Relaxed structures: InSbSeTe2

Sheets with different numbers of (0001) layers were taken from layered InSbSeTe2, stacked as in the bulk. Indices refer to the conventional cell of the ordered crystal (R3m). Each sheet stands free in vacuum, and its atoms and in-plane lattice relaxed.

InSbSeTe2 (R3m), relaxed in PBE+D3(BJ) (GPAW):
{"group": "R3m", "cell": {"a": 4.17, "c": 28.637}, "sites": [["In", "3a", 0, 0, 0.5956], ["Sb", "3a", 0, 0, 0.3998], ["Se", "3a", 0, 0, 0.2163], ["Te", "3a", 0, 0, 0.7931], ["Te", "3a", 0, 0, 0.9952]]}
